Relaxed structures: CdCl2

The crystal structure of CdCl2 was changed from R-3m to fluorite, P-4m2 or octahedral (1T). The composition was held, and the atoms and the lattice relaxed within each structure's symmetry.

CdCl2 (Fm-3m), unstable to distortion according to a learned potential, relaxed in PBE+D3(BJ):
{"group": "Fm-3m", "cell": {"a": 6.511}, "sites": [["Cd", "4a", 0, 0, 0], ["Cl", "8c", 0.25, 0.25, 0.25]]}

CdCl2 (P-3m1), relaxed in PBE+D3(BJ) (doubtful):
{"group": "P-3m1", "cell": {"a": 3.855, "c": 5.844}, "sites": [["Cd", "1a", 0, 0, 0], ["Cl", "2d", "1/3", "2/3", 0.2469]]}

CdCl2 (P-3m1), relaxed in r2SCAN+D3(BJ):
{"group": "P-3m1", "cell": {"a": 3.836, "c": 5.845}, "sites": [["Cd", "1a", 0, 0, 0], ["Cl", "2d", "1/3", "2/3", 0.2455]]}
